Relaxed structures: LaNbO4

In LaNbO4, a fraction x of the La atoms was replaced by Y. Every composition used one cell of 12 atoms with 2 of these sites, and the atoms and the lattice relaxed.

LaNbO4 (C2/c), relaxed in PBE (SIESTA):
{"group": "C2/c", "cell": {"a": 7.574, "b": 11.734, "c": 5.356, "beta": 133.29}, "sites": [["La", "4e", 0, 0.3734, 0.25], ["Nb", "4e", 0, 0.1156, 0.75], ["O", "8f", 0.1524, 0.2075, 0.6589], ["O", "8f", 0.2445, 0.036, 0.1666]]}

LaYNb2O8 (C2), relaxed in PBE (SIESTA):
{"group": "C2", "cell": {"a": 7.301, "b": 11.388, "c": 5.209, "beta": 131.79}, "sites": [["La", "2b", 0, 0.6286, 0.5], ["Nb", "2a", 0, 0.8917, 0], ["Nb", "2b", 0, 0.1075, 0.5], ["O", "4c", 0.1435, 0.21, 0.3964], ["O", "4c", 0.1652, 0.7954, 0.9218], ["O", "4c", 0.2429, 0.9639, 0.4445], ["O", "4c", 0.2478, 0.0307, 0.9347], ["Y", "2a", 0, 0.3721, 0]]}
